Relaxed structures: Na2SnF6

One point defect at a time was put into Na2SnF6: Sn vacancy; F interstitial; Na interstitial. The perfect cell has 36 atoms. Its lattice was held, and the atoms relaxed.

Na2SnF6 (P42/mnm), relaxed in r2SCAN (VASP):
{"group": "P4_2/mnm", "cell": {"a": 5.023, "c": 10.055}, "sites": [["F", "4f", 0.2208, 0.7792, 0.5], ["F", "8j", 0.1874, 0.8126, 0.1462], ["Na", "4e", 0, 0, 0.3358], ["Sn", "2a", 0, 0, 0]]}

Na2SnF6 (P42/mnm), relaxed in PBEsol (GPAW):
{"group": "P4_2/mnm", "cell": {"a": 5.082, "c": 10.154}, "sites": [["F", "4f", 0.2241, 0.7759, 0.5], ["F", "8j", 0.1855, 0.8145, 0.1443], ["Na", "4e", 0, 0, 0.3362], ["Sn", "2a", 0, 0, 0]]}

A neutral F interstitial in Na2SnF6 (P42/mnm), 36-atom cell, spin-polarized, relaxed in r2SCAN (VASP):
37
Lattice="-5.0233 5.0233 0 -5.0233 -5.0233 0 5.0233 0 10.0553" pbc="T T T"
Sn -5.016 0.036 0.012
F -6.338 3.443 0.046
Sn -5.048 4.946 0.005
F -3.728 1.544 0.067
F -6.078 0.906 1.444
F -4.07 -0.855 1.51
F -0.99 0.85 1.471
F -4.01 4.119 1.474
Na -2.632 -2.544 1.583
Na -2.461 2.524 1.651
Na -5.093 0.111 3.347
Na -0.05 -0.071 3.369
F -3.528 -3.504 3.482
F -6.636 -1.494 3.534
F -1.74 -1.512 3.454
F -3.39 1.54 3.554
Sn -2.664 -2.467 4.918
F -4.142 -1.155 4.946
F 1.08 -1.157 5.008
F -0.974 1.224 5.002
F -6.185 1.268 4.966
Sn -2.472 2.526 5.01
F -1.862 -1.156 6.245
F -3.408 -3.389 6.496
F -3.341 1.48 6.453
F -1.623 3.526 6.494
Na 0.089 -0.003 6.693
Na -5.111 0.118 6.672
F -0.561 -2.235 7.232
Na -2.498 2.488 8.386
Na -2.518 -2.525 8.452
F -0.949 0.882 8.549
F -4.075 -0.923 8.552
F -1.135 -4.28 8.651
F 1.149 -0.79 8.679
F 1.274 -3.596 9.975
F -1.307 -1.451 10.044

A neutral F interstitial in Na2SnF6 (P42/mnm), 36-atom cell, spin-polarized, relaxed in PBEsol (GPAW):
37
Lattice="-5.0815 5.0815 0 -5.0815 -5.0815 0 5.0815 0 10.1545" pbc="T T T"
F -6.41 -1.432 0.002
Sn -5.074 0.031 0.016
F -6.408 3.523 0.043
Sn -5.095 5.006 0.005
F -3.764 1.519 0.071
F -4.131 -0.877 1.504
F -6.112 0.919 1.453
F -0.976 0.858 1.467
F -4.076 4.159 1.473
Na -2.648 -2.581 1.587
Na -2.486 2.544 1.669
Na -0.068 -0.072 3.404
Na -5.134 0.092 3.381
F -3.577 -3.537 3.528
F -1.775 -1.552 3.5
F -6.712 -1.529 3.587
F -3.419 1.568 3.618
Sn -2.697 -2.514 4.957
F -4.161 -1.189 4.999
F -6.281 1.283 4.994
F 1.113 -1.175 5.05
F -1.016 1.249 5.065
Sn -2.501 2.564 5.065
F -1.901 -1.165 6.264
F -3.439 -3.425 6.536
F -3.377 1.536 6.512
F -1.647 3.576 6.535
Na -5.169 0.155 6.735
Na 0.095 -0.024 6.771
F -0.645 -2.249 7.28
Na -2.551 -2.559 8.543
Na -2.523 2.532 8.474
F -1.104 -4.312 8.75
F -4.135 -0.936 8.658
F -0.939 0.901 8.663
F 1.129 -0.811 8.78
F 1.304 -3.672 10.083

A neutral Na interstitial in Na2SnF6 (P42/mnm), 36-atom cell, relaxed in r2SCAN (VASP):
{"group": "I-4", "cell": {"a": 7.104, "c": 20.111}, "sites": [["F", "8g", 0.0267, 0.7635, 0.386], ["F", "8g", 0.0339, 0.7213, 0.8593], ["F", "8g", 0.0584, 0.7728, 0.703], ["F", "8g", 0.0612, 0.7219, 0.5474], ["F", "8g", 0.0615, 0.784, 0.0549], ["F", "8g", 0.068, 0.7261, 0.1963], ["Na", "2d", 0, 0.5, 0.75], ["Na", "8g", 0.2018, 0.7359, 0.2965], ["Na", "8g", 0.2278, 0.751, 0.957], ["Sn", "8g", 0.2385, 0.7463, 0.624]]}

A neutral Na interstitial in Na2SnF6 (P42/mnm), 36-atom cell, relaxed in PBEsol (GPAW):
{"group": "I-4", "cell": {"a": 7.186, "c": 20.309}, "sites": [["F", "8g", 0.0216, 0.7602, 0.3853], ["F", "8g", 0.0322, 0.7256, 0.8601], ["F", "8g", 0.0592, 0.7695, 0.7013], ["F", "8g", 0.0621, 0.7235, 0.5495], ["F", "8g", 0.0636, 0.7828, 0.0553], ["F", "8g", 0.0697, 0.7285, 0.1964], ["Na", "2d", 0, 0.5, 0.75], ["Na", "8g", 0.2016, 0.7351, 0.297], ["Na", "8g", 0.2322, 0.7513, 0.9573], ["Sn", "8g", 0.2405, 0.7446, 0.6243]]}
